Relaxed structures: CoPt3Al6

Biaxial strain was applied to CoPt3Al6 in the (0001) plane. Positive strain is tensile. The atoms and the rest of the lattice relaxed, so that the only stress is the imposed one.

CoPt3Al6 (P3m1), +0.8% biaxial strain in the (0001) plane, relaxed in PBEsol (VASP):
{"group": "P3m1", "cell": {"a": 4.172, "c": 10.212}, "sites": [["Al", "1a", 0, 0, 0.3302], ["Al", "1a", 0, 0, 0.8086], ["Al", "1b", "1/3", "2/3", 0.5187], ["Al", "1b", "1/3", "2/3", 0.9966], ["Al", "1c", "2/3", "1/3", 0.1795], ["Al", "1c", "2/3", "1/3", 0.671], ["Co", "1a", 0, 0, 0.5744], ["Pt", "1a", 0, 0, 0.0822], ["Pt", "1c", "2/3", "1/3", 0.4234], ["Pt", "1c", "2/3", "1/3", 0.9155]]}

CoPt3Al6 (P3m1), +1.6% biaxial strain in the (0001) plane, relaxed in PBEsol (VASP):
{"group": "P3m1", "cell": {"a": 4.206, "c": 10.16}, "sites": [["Al", "1a", 0, 0, 0.3302], ["Al", "1a", 0, 0, 0.8093], ["Al", "1b", "1/3", "2/3", 0.5179], ["Al", "1b", "1/3", "2/3", 0.9968], ["Al", "1c", "2/3", "1/3", 0.1789], ["Al", "1c", "2/3", "1/3", 0.6713], ["Co", "1a", 0, 0, 0.5741], ["Pt", "1a", 0, 0, 0.0815], ["Pt", "1c", "2/3", "1/3", 0.4237], ["Pt", "1c", "2/3", "1/3", 0.9163]]}

CoPt3Al6 (P3m1), +2.4% biaxial strain in the (0001) plane, relaxed in PBEsol (VASP):
{"group": "P3m1", "cell": {"a": 4.239, "c": 10.11}, "sites": [["Al", "1a", 0, 0, 0.3303], ["Al", "1a", 0, 0, 0.81], ["Al", "1b", "1/3", "2/3", 0.5171], ["Al", "1b", "1/3", "2/3", 0.997], ["Al", "1c", "2/3", "1/3", 0.1785], ["Al", "1c", "2/3", "1/3", 0.6715], ["Co", "1a", 0, 0, 0.5738], ["Pt", "1a", 0, 0, 0.0808], ["Pt", "1c", "2/3", "1/3", 0.4239], ["Pt", "1c", "2/3", "1/3", 0.917]]}

CoPt3Al6 (P3m1), +2.4% biaxial strain in the (0001) plane, other dimensions held, relaxed in PBEsol (VASP):
{"group": "P3m1", "cell": {"a": 4.239, "c": 10.267}, "sites": [["Al", "1a", 0, 0, 0.3305], ["Al", "1a", 0, 0, 0.8098], ["Al", "1b", "1/3", "2/3", 0.5169], ["Al", "1b", "1/3", "2/3", 0.9969], ["Al", "1c", "2/3", "1/3", 0.1788], ["Al", "1c", "2/3", "1/3", 0.6711], ["Co", "1a", 0, 0, 0.5743], ["Pt", "1a", 0, 0, 0.0819], ["Pt", "1c", "2/3", "1/3", 0.4236], ["Pt", "1c", "2/3", "1/3", 0.9162]]}
